Relaxed structures: ScZrP2

Films of ScZrP2 with (11-20) faces were cut to different thicknesses. Each has the bulk's composition, and bare surfaces. Indices refer to the conventional cell of the ordered crystal (R-3m). On the cubic axes of the simpler crystal in which Sc and Zr aren't told apart, (11-20) is of the type {110}. The in-plane lattice was held at the bulk's, and all atoms relaxed.

The (11-20) surface of ScZrP2 (R-3m), 3.7 Å film, relaxed in r2SCAN:
8
Lattice="6.5052 -0.0013 0 -2.1488 6.1108 0 0 0 14.8476" pbc="T T F"
P 1.111 1.499 6.341
P 3.245 4.61 6.341
Sc -1.074 3.055 6.816
Zr 3.253 -0.001 6.892
Sc 0 0 8.032
Zr 2.178 3.055 7.955
P 4.32 1.555 8.507
P 0.037 4.555 8.507

The (11-20) surface of ScZrP2 (R-3m), 3.7 Å film, relaxed in PBEsol:
8
Lattice="6.431 0 0 -2.1232 6.0377 0 0 0 14.8476" pbc="T T F"
P 1.094 1.478 6.342
P 3.214 4.56 6.342
Sc -1.062 3.019 6.801
Zr 3.215 0 6.889
Sc 0 0 8.047
Zr 2.154 3.019 7.958
P 4.276 1.541 8.506
P 0.032 4.496 8.506

The (11-20) surface of ScZrP2 (R-3m), 5.5 Å film, relaxed in r2SCAN:
12
Lattice="6.5052 -0.0013 0 -2.1488 6.1108 0 0 0 16.6951" pbc="T T F"
P 1.126 1.511 6.383
P 3.23 4.599 6.383
Sc -1.074 3.055 6.642
Zr 3.253 -0.001 6.708
Sc 0 0 8.348
P 4.357 1.552 8.348
Zr 2.178 3.055 8.348
P -0.001 4.557 8.348
Zr 3.253 -0.001 9.987
Sc -1.074 3.055 10.053
P 1.126 1.511 10.312
P 3.23 4.599 10.312

The (11-20) surface of ScZrP2 (R-3m), 5.5 Å film, relaxed in PBEsol:
12
Lattice="6.431 0 0 -2.1232 6.0377 0 0 0 16.6951" pbc="T T F"
P 1.108 1.495 6.387
P 3.2 4.543 6.387
Sc -1.062 3.019 6.647
Zr 3.215 0 6.712
Sc 0 0 8.348
P 4.312 1.532 8.348
Zr 2.154 3.019 8.348
P -0.004 4.506 8.348
Zr 3.215 0 9.983
Sc -1.062 3.019 10.049
P 1.108 1.495 10.308
P 3.2 4.543 10.308

The (11-20) surface of ScZrP2 (R-3m), 7.4 Å film, relaxed in r2SCAN:
16
Lattice="6.5052 -0.0013 0 -2.1488 6.1108 0 0 0 18.5427" pbc="T T F"
P 1.134 1.497 6.341
P 3.222 4.613 6.341
Sc -1.074 3.055 6.679
Zr 3.253 -0.001 6.77
Sc 0 0 8.228
Zr 2.178 3.055 8.212
P 4.353 1.534 8.39
P 0.003 4.575 8.39
P 1.078 1.52 10.152
P 3.279 4.59 10.152
Zr 3.253 -0.001 10.331
Sc -1.074 3.055 10.314
Zr 2.178 3.055 11.773
Sc 0 0 11.863
P 4.297 1.557 12.201
P 0.06 4.552 12.201

The (11-20) surface of ScZrP2 (R-3m), 7.4 Å film, relaxed in PBEsol:
16
Lattice="6.431 0 0 -2.1232 6.0377 0 0 0 18.5427" pbc="T T F"
P 1.118 1.479 6.359
P 3.19 4.559 6.359
Sc -1.062 3.019 6.7
Zr 3.215 0 6.797
Sc 0 0 8.246
Zr 2.154 3.019 8.232
P 4.31 1.52 8.414
P -0.003 4.518 8.414
P 1.059 1.499 10.129
P 3.249 4.539 10.129
Zr 3.215 0 10.311
Sc -1.062 3.019 10.297
Zr 2.154 3.019 11.745
Sc 0 0 11.843
P 4.251 1.54 12.184
P 0.056 4.498 12.184

The (11-20) surface of ScZrP2 (R-3m), 9.2 Å film, relaxed in r2SCAN:
20
Lattice="6.5052 -0.0013 0 -2.1488 6.1108 0 0 0 20.3902" pbc="T T F"
P 1.133 1.504 6.364
P 3.223 4.606 6.364
Zr 3.253 -0.001 6.741
Sc -1.074 3.055 6.663
Sc 0 0 8.275
P 4.354 1.54 8.349
Zr 2.178 3.055 8.267
P 0.002 4.57 8.349
Zr 3.253 -0.001 10.195
P 1.081 1.529 10.195
Sc -1.074 3.055 10.195
P 3.275 4.581 10.195
P 4.354 1.54 12.041
P 0.002 4.57 12.041
Sc 0 0 12.116
Zr 2.178 3.055 12.123
Zr 3.253 -0.001 13.65
Sc -1.074 3.055 13.727
P 1.133 1.504 14.026
P 3.223 4.606 14.026

The (11-20) surface of ScZrP2 (R-3m), 9.2 Å film, relaxed in PBEsol:
20
Lattice="6.431 0 0 -2.1232 6.0377 0 0 0 20.3902" pbc="T T F"
P 1.116 1.488 6.393
P 3.192 4.55 6.393
Sc -1.062 3.019 6.691
Zr 3.215 0 6.772
Sc 0 0 8.305
Zr 2.154 3.019 8.304
P 4.312 1.524 8.376
P -0.004 4.513 8.376
Zr 3.215 0 10.195
P 1.063 1.507 10.195
Sc -1.062 3.019 10.195
P 3.245 4.531 10.195
P 4.312 1.524 12.014
P -0.004 4.513 12.014
Sc 0 0 12.085
Zr 2.154 3.019 12.086
Zr 3.215 0 13.618
Sc -1.062 3.019 13.7
P 1.116 1.488 13.998
P 3.192 4.55 13.998
